Relaxed structures: Mg3Pd

One point defect at a time was put into Mg3Pd: Mg vacancy (site 2 of 4); Pd-on-Mg antisite (site 4 of 4); Mg-on-Pd antisite. The perfect cell has 24 atoms. Its lattice was held, and the atoms relaxed.

Mg3Pd (P63cm), relaxed in r2SCAN:
{"group": "P6_3cm", "cell": {"a": 8.009, "c": 8.291}, "sites": [["Mg", "2a", 0, 0, 0.496], ["Mg", "4b", "1/3", "2/3", 0.1165], ["Mg", "6c", 0, 0.2813, 0.2383], ["Mg", "6c", 0, 0.3763, 0.8954], ["Pd", "6c", 0, 0.3281, 0.5674]]}

Mg3Pd (P63cm), relaxed in PBEsol:
{"group": "P6_3cm", "cell": {"a": 7.984, "c": 8.267}, "sites": [["Mg", "2a", 0, 0, 0.4972], ["Mg", "4b", "1/3", "2/3", 0.1151], ["Mg", "6c", 0, 0.282, 0.2386], ["Mg", "6c", 0, 0.376, 0.8954], ["Pd", "6c", 0, 0.3276, 0.5675]]}

A neutral Mg vacancy (site 2 of 4) in Mg3Pd (P63cm), 24-atom cell, relaxed in r2SCAN:
{"group": "P321", "cell": {"a": 8.009, "c": 8.291}, "sites": [["Mg", "1b", 0, 0, 0.5], ["Mg", "2d", "1/3", "2/3", 0.0165], ["Mg", "2d", "1/3", "2/3", 0.6151], ["Mg", "6g", 0.0331, 0.2803, 0.8254], ["Mg", "6g", 0.0785, 0.6579, 0.3284], ["Pd", "3e", 0, 0.6627, 0], ["Pd", "3f", 0, 0.3369, 0.5]]}

A neutral Mg vacancy (site 2 of 4) in Mg3Pd (P63cm), 24-atom cell, relaxed in PBEsol:
{"group": "P321", "cell": {"a": 7.984, "c": 8.267}, "sites": [["Mg", "1b", 0, 0, 0.5], ["Mg", "2d", "1/3", "2/3", 0.0139], ["Mg", "2d", "1/3", "2/3", 0.6122], ["Mg", "6g", 0.0308, 0.2772, 0.8252], ["Mg", "6g", 0.0769, 0.657, 0.3278], ["Pd", "3e", 0, 0.6649, 0], ["Pd", "3f", 0, 0.3373, 0.5]]}

A neutral Pd-on-Mg antisite (site 4 of 4) in Mg3Pd (P63cm), 24-atom cell, relaxed in r2SCAN:
24
Lattice="8.0087 0 0 -4.0043 6.9357 0 0 0 8.2908" pbc="T T T"
Mg 0.1 0 0.096
Mg 3.94 2.151 0.553
Pd 1.25 2.412 0.622
Pd 5.255 4.523 0.622
Mg -0.065 4.785 0.553
Pd 5.514 0 0.657
Mg 2.373 0 1.891
Mg -1.201 2.127 1.961
Mg 2.803 4.809 1.961
Mg 5.038 0 3.322
Mg 1.496 2.541 3.36
Mg -2.509 4.394 3.36
Mg 7.981 0 4.048
Pd 2.638 0 4.605
Pd 6.705 2.238 4.703
Pd 2.7 4.698 4.703
Mg 4.024 2.361 5.216
Mg 0.019 4.575 5.216
Mg 1.244 1.787 6.238
Mg -2.761 5.148 6.238
Mg 5.515 0 6.252
Mg -1.441 2.57 7.373
Mg 2.563 4.365 7.373
Pd 2.881 0 7.491

A neutral Pd-on-Mg antisite (site 4 of 4) in Mg3Pd (P63cm), 24-atom cell, relaxed in PBEsol:
24
Lattice="7.9843 0 0 -3.9921 6.9146 0 0 0 8.2668" pbc="T T T"
Mg 0.104 0 0.082
Pd 5.496 0 0.636
Mg 3.927 2.151 0.586
Pd 1.245 2.397 0.611
Pd 5.237 4.517 0.611
Mg -0.065 4.764 0.586
Mg 2.358 0 1.9
Mg -1.193 2.11 1.961
Mg 2.799 4.805 1.961
Mg 5.028 0 3.3
Mg 1.49 2.536 3.339
Mg -2.502 4.379 3.339
Mg 7.964 0 4.076
Pd 2.642 0 4.616
Pd 6.683 2.23 4.694
Pd 2.691 4.684 4.694
Mg 4.011 2.358 5.154
Mg 0.019 4.557 5.154
Mg 5.456 0 6.225
Mg 1.253 1.798 6.218
Mg -2.739 5.117 6.218
Mg -1.435 2.552 7.356
Mg 2.557 4.362 7.356
Pd 2.864 0 7.488

A neutral Mg-on-Pd antisite in Mg3Pd (P63cm), 24-atom cell, relaxed in r2SCAN:
24
Lattice="8.0087 0 0 -4.0043 6.9357 0 0 0 8.2908" pbc="T T T"
Pd 5.417 0 0.523
Pd 1.305 2.288 0.559
Pd 5.309 4.648 0.559
Mg 4 2.293 1
Mg -0.005 4.643 1
Mg 2.124 0 1.89
Mg -1.085 1.945 1.955
Mg 2.919 4.991 1.955
Mg 5.084 0 3.188
Mg 1.502 2.649 3.269
Mg 5.506 4.287 3.269
Mg 7.911 0 4.127
Mg 2.668 0 4.674
Pd 6.695 2.274 4.706
Pd 2.691 4.662 4.706
Mg 4.062 2.418 5.172
Mg 0.058 4.517 5.172
Mg 5.709 0 6.094
Mg 1.113 2 6.166
Mg 5.117 4.936 6.166
Mg 6.487 2.593 7.438
Mg 2.483 4.343 7.438
Mg 3.024 0 7.514
Mg 8.003 0 8.166

A neutral Mg-on-Pd antisite in Mg3Pd (P63cm), 24-atom cell, relaxed in PBEsol:
24
Lattice="7.9843 0 0 -3.9921 6.9146 0 0 0 8.2668" pbc="T T T"
Pd 5.401 0 0.523
Pd 1.301 2.278 0.561
Pd 5.293 4.637 0.561
Mg 3.988 2.288 0.981
Mg -0.004 4.626 0.981
Mg 2.136 0 1.887
Mg -1.092 1.951 1.949
Mg 2.9 4.964 1.949
Mg 5.076 0 3.183
Mg 1.487 2.645 3.258
Mg 5.479 4.27 3.258
Mg 7.893 0 4.106
Mg 2.661 0 4.662
Pd -1.306 2.263 4.691
Pd 2.686 4.652 4.691
Mg 4.049 2.409 5.154
Mg 0.057 4.505 5.154
Mg 5.702 0 6.08
Mg 1.106 1.996 6.152
Mg 5.098 4.919 6.152
Mg 6.467 2.583 7.416
Mg 2.474 4.332 7.416
Mg 3.013 0 7.492
Mg 7.98 0 8.167
